Relaxed structures: BaTiO3

In BaTiO3, one Ba atom in 6 (site 1 of 2) was replaced by Mg, Ca or Lu. All runs used one cell of 30 atoms, in which the atoms and the lattice relaxed.

Mg substituting for Ba (site 1 of 2) in BaTiO3 (C2221), 1 in 6, relaxed in r2SCAN (doubtful: the result may have an error that comes from the set-up or the analysis):
30
Lattice="2.9634 -4.9688 -0.2115 2.7784 4.861 0.1054 -0.2546 0.4421 14.2037" pbc="T T T"
O 2.845 -3.198 1.055
O 4.305 -0.784 1.104
O 1.462 -0.7 1.15
Ba 2.742 1.752 1.275
Ti 2.822 -1.561 1.959
Ba 0.025 0.067 3.43
O 1.679 -2.379 3.486
O 4.28 -2.418 3.542
O 2.958 -0.172 3.536
Ti 3.021 -1.691 4.655
Ba 2.921 1.566 5.68
O 2.927 -3.343 5.907
O 1.398 -0.82 5.863
O 4.296 -0.835 5.965
Ti 0.149 -0.069 6.916
Ba 2.988 -1.776 8.259
O 1.457 0.622 8.254
O 2.783 3.141 8.28
O 4.394 0.666 8.7
Ti 2.917 1.536 9.318
Mg 2.955 4.564 9.97
O 4.22 -1.429 10.67
O 1.862 0.824 10.74
O 3.692 2.711 10.665
Ti 2.171 2.431 11.939
Ba 2.401 -0.972 12.687
O 3.835 1.35 13.12
O 0.936 1.6 13.15
O 2.481 3.901 13.216
Ti 5.241 0.59 13.926

Mg substituting for Ba (site 1 of 2) in BaTiO3 (C2221), 1 in 6, relaxed in PBEsol (doubtful: the result may have an error that comes from the set-up or the analysis):
30
Lattice="2.9267 -4.9305 -0.2063 2.7643 4.8357 0.1002 -0.2537 0.4272 14.0943" pbc="T T T"
O 2.801 -3.174 1.053
O 4.258 -0.772 1.098
O 1.419 -0.677 1.137
Ba 2.713 1.747 1.265
Ti 2.778 -1.54 1.954
Ba 0.004 0.075 3.408
O 1.624 -2.353 3.458
O 4.222 -2.391 3.508
O 2.91 -0.143 3.502
Ti 2.963 -1.662 4.63
Ba 2.88 1.573 5.627
O 1.369 -0.803 5.807
O 2.874 -3.296 5.869
O 4.233 -0.808 5.923
Ti 0.129 -0.059 6.878
Ba 2.968 -1.759 8.195
O 1.464 0.629 8.185
O 2.782 3.115 8.199
O 4.387 0.651 8.602
Ti 2.916 1.52 9.239
Mg 0.189 -0.309 9.817
O 4.193 -1.445 10.573
O 3.707 2.667 10.58
O 1.877 0.778 10.665
Ti 2.183 2.377 11.852
Ba 2.396 -0.99 12.593
O 3.792 1.339 13.015
O 0.935 1.575 13.052
O 2.475 3.862 13.106
Ti 5.203 0.575 13.832

Mg substituting for Ba (site 1 of 2) in BaTiO3 (C2221), 1 in 6, relaxed in r2SCAN+D3(BJ)-ATM (doubtful: the result may have an error that comes from the set-up or the analysis):
30
Lattice="2.9434 -4.9505 -0.2096 2.7744 4.8519 0.1049 -0.2504 0.4387 14.1483" pbc="T T T"
O 2.822 -3.182 1.049
O 4.277 -0.772 1.097
O 1.439 -0.688 1.142
Ba 2.731 1.752 1.281
Ti 2.8 -1.548 1.954
Ba 0.014 0.072 3.424
O 1.648 -2.362 3.472
O 4.244 -2.399 3.521
O 2.929 -0.155 3.52
Ti 2.986 -1.673 4.644
Ba 2.896 1.574 5.664
O 1.385 -0.812 5.838
O 2.902 -3.321 5.886
O 4.268 -0.822 5.941
Ti 0.137 -0.064 6.898
Ba 2.977 -1.77 8.236
O 1.46 0.624 8.221
O 2.786 3.129 8.241
O 4.395 0.658 8.651
Ti 2.922 1.529 9.28
Mg 2.961 4.549 9.943
O 4.221 -1.427 10.623
O 3.71 2.694 10.618
O 1.872 0.809 10.7
Ti 2.188 2.412 11.898
Ba 2.408 -0.975 12.643
O 3.825 1.354 13.062
O 0.945 1.591 13.098
O 2.487 3.889 13.16
Ti 5.23 0.592 13.876

Ca substituting for Ba (site 1 of 2) in BaTiO3 (C2221), 1 in 6, relaxed in r2SCAN (doubtful: the result may have an error that comes from the set-up or the analysis):
30
Lattice="2.8346 -4.9049 0.0275 2.9173 4.9534 -0.0545 -0.0654 -0.1162 13.9708" pbc="T T T"
Ti 5.587 -0.048 0.047
O 2.815 -3.312 1.075
O 1.362 -0.831 1.086
O 4.276 -0.781 1.102
Ba 2.759 1.597 1.344
Ti 2.686 -1.705 2.235
O 1.461 -2.438 3.413
O 4.053 -2.391 3.481
O 2.764 -0.199 3.482
Ba 5.683 0.007 3.523
Ti 2.894 -1.618 4.929
Ba 2.906 1.67 5.64
O 2.83 -3.298 5.836
O 4.245 -0.815 5.845
O 1.372 -0.848 5.859
Ti 0.128 0.065 7.115
O 1.485 0.858 8.043
O 4.378 0.96 8.047
O 2.882 3.421 8.136
Ba 2.933 -1.587 8.395
Ti 3.068 1.759 9.162
O 3.113 0.2 10.391
O 4.149 2.595 10.404
O 1.613 2.344 10.459
Ca 5.478 -0.347 10.774
Ti 2.691 1.454 11.81
O 1.315 0.591 12.643
Ba 2.685 -1.837 12.667
O 4.259 0.673 12.744
O 2.761 3.138 12.797

Ca substituting for Ba (site 1 of 2) in BaTiO3 (C2221), 1 in 6, relaxed in PBEsol (doubtful: the result may have an error that comes from the set-up or the analysis):
30
Lattice="2.8174 -4.8775 0.0305 2.8859 4.9178 -0.0564 -0.0625 -0.1229 13.88" pbc="T T T"
Ti 5.557 -0.058 0.039
O 2.81 -3.285 1.065
O 1.362 -0.822 1.082
O 4.242 -0.777 1.111
Ba 2.752 1.585 1.343
Ti 2.695 -1.695 2.213
O 1.464 -2.426 3.403
O 4.055 -2.379 3.456
O 2.755 -0.184 3.47
Ba 5.649 0 3.497
Ti 2.874 -1.609 4.891
Ba 2.88 1.653 5.595
O 2.819 -3.29 5.785
O 1.364 -0.855 5.827
O 4.229 -0.811 5.818
Ti 0.108 0.061 7.057
O 1.474 0.866 7.987
O 4.326 0.969 7.973
O 2.836 3.414 8.107
Ba 2.894 -1.587 8.343
Ti 3.011 1.734 9.093
O 3.087 0.171 10.312
O 1.56 2.306 10.396
O 4.089 2.574 10.356
Ca 5.433 -0.377 10.701
Ti 2.667 1.423 11.729
Ba 2.666 -1.848 12.583
O 1.292 0.552 12.564
O 4.221 0.65 12.659
O 2.726 3.091 12.728

Ca substituting for Ba (site 1 of 2) in BaTiO3 (C2221), 1 in 6, relaxed in r2SCAN+D3(BJ)-ATM (doubtful: the result may have an error that comes from the set-up or the analysis):
30
Lattice="2.8303 -4.8967 0.0246 2.8962 4.9355 -0.0482 -0.0569 -0.1032 13.9206" pbc="T T T"
Ti 5.581 -0.049 0.038
O 2.817 -3.299 1.074
O 1.366 -0.826 1.084
O 4.264 -0.782 1.103
Ba 2.766 1.597 1.339
Ti 2.704 -1.696 2.216
O 1.477 -2.423 3.411
O 4.062 -2.383 3.47
O 2.772 -0.188 3.475
Ba 5.671 0.005 3.506
Ti 2.886 -1.611 4.906
Ba 2.89 1.664 5.617
O 2.828 -3.291 5.817
O 1.374 -0.844 5.844
O 4.242 -0.811 5.833
Ti 0.11 0.063 7.081
O 1.47 0.855 8.026
O 4.348 0.946 8.027
O 2.858 3.408 8.121
Ba 2.906 -1.591 8.363
Ti 3.021 1.739 9.127
O 3.085 0.184 10.363
O 1.579 2.328 10.426
O 4.108 2.575 10.384
Ca 5.471 -0.334 10.708
Ti 2.691 1.462 11.771
Ba 2.693 -1.817 12.608
O 1.312 0.6 12.614
O 4.247 0.685 12.703
O 2.749 3.145 12.754

Lu substituting for Ba (site 1 of 2) in BaTiO3 (C2221), 1 in 6, spin-polarized, relaxed in r2SCAN (doubtful: the result may have an error that comes from the set-up or the analysis):
30
Lattice="2.8666 -4.9428 -0.0002 2.8666 4.9428 -0.0002 -0.0012 0 13.9008" pbc="T T T"
Ti 2.865 -4.936 0.019
O 2.867 -3.324 1.114
O 1.414 -0.843 1.076
O 4.318 -0.843 1.077
Ba 2.866 1.635 1.382
Ti 2.865 -1.656 2.14
O 1.575 -2.398 3.474
O 4.157 -2.398 3.476
O 2.866 -0.163 3.475
Ba 2.866 4.928 3.475
Ti 2.867 -1.656 4.809
Ba 2.867 1.635 5.568
O 2.866 -3.324 5.836
O 1.414 -0.843 5.873
O 4.319 -0.843 5.874
Ti 2.867 -4.936 6.931
O 1.442 0.883 8.094
O 4.295 0.882 8.097
Ba 2.867 -1.686 8.268
O 2.868 3.463 8.283
Ti 2.867 1.601 9.05
O 2.866 0.224 10.425
O 1.603 2.575 10.424
O 4.128 2.575 10.426
Lu 2.866 4.305 10.425
Ti 2.864 1.601 11.801
Ba 2.864 -1.686 12.583
O 2.864 3.463 12.568
O 1.436 0.882 12.753
O 4.29 0.883 12.757

Lu substituting for Ba (site 1 of 2) in BaTiO3 (C2221), 1 in 6, spin-polarized, relaxed in PBEsol (doubtful):
30
Lattice="2.8469 -4.9112 0.0008 2.8469 4.9112 0.0008 0.0037 0 13.8133" pbc="T T T"
Ti 2.849 -4.904 0.026
O 2.847 -3.305 1.116
O 1.405 -0.84 1.07
O 4.289 -0.84 1.068
Ba 2.848 1.623 1.379
Ti 2.848 -1.647 2.138
O 1.548 -2.389 3.455
O 4.148 -2.389 3.453
O 2.848 -0.143 3.454
Ba 2.848 4.896 3.454
Ti 2.848 -1.647 4.771
Ba 2.848 1.623 5.529
O 2.849 -3.305 5.792
O 1.406 -0.84 5.84
O 4.291 -0.84 5.838
Ti 2.847 -4.904 6.883
O 1.421 0.879 8.041
O 4.266 0.882 8.033
Ba 2.847 -1.677 8.212
O 2.844 3.442 8.236
Ti 2.846 1.593 8.994
O 2.85 0.21 10.361
O 1.584 2.558 10.363
O 4.115 2.558 10.358
Lu 2.85 4.284 10.361
Ti 2.853 1.593 11.728
Ba 2.852 -1.677 12.509
O 2.855 3.442 12.486
O 1.434 0.882 12.689
O 4.278 0.879 12.681

Lu substituting for Ba (site 1 of 2) in BaTiO3 (C2221), 1 in 6, spin-polarized, relaxed in r2SCAN+D3(BJ)-ATM (doubtful: the result may have an error that comes from the set-up or the analysis):
30
Lattice="2.8586 -4.9288 0.0001 2.8586 4.9288 0.0001 0.0007 0 13.8695" pbc="T T T"
Ti 2.859 -4.921 0.016
O 2.859 -3.313 1.111
O 1.411 -0.84 1.074
O 4.307 -0.84 1.074
Ba 2.859 1.631 1.377
Ti 2.859 -1.651 2.135
O 1.568 -2.393 3.468
O 4.15 -2.393 3.467
O 2.859 -0.158 3.468
Ba 2.859 4.915 3.468
Ti 2.858 -1.651 4.8
Ba 2.858 1.631 5.558
O 2.859 -3.313 5.824
O 1.411 -0.84 5.861
O 4.306 -0.84 5.861
Ti 2.858 -4.921 6.919
O 1.432 0.876 8.083
O 4.284 0.877 8.081
Ba 2.858 -1.68 8.25
O 2.858 3.45 8.264
Ti 2.858 1.598 9.032
O 2.859 0.217 10.402
O 1.597 2.568 10.403
O 4.121 2.568 10.402
Lu 2.859 4.304 10.402
Ti 2.86 1.598 11.773
O 2.86 3.45 12.541
Ba 2.86 -1.68 12.555
O 1.435 0.877 12.724
O 4.287 0.876 12.722
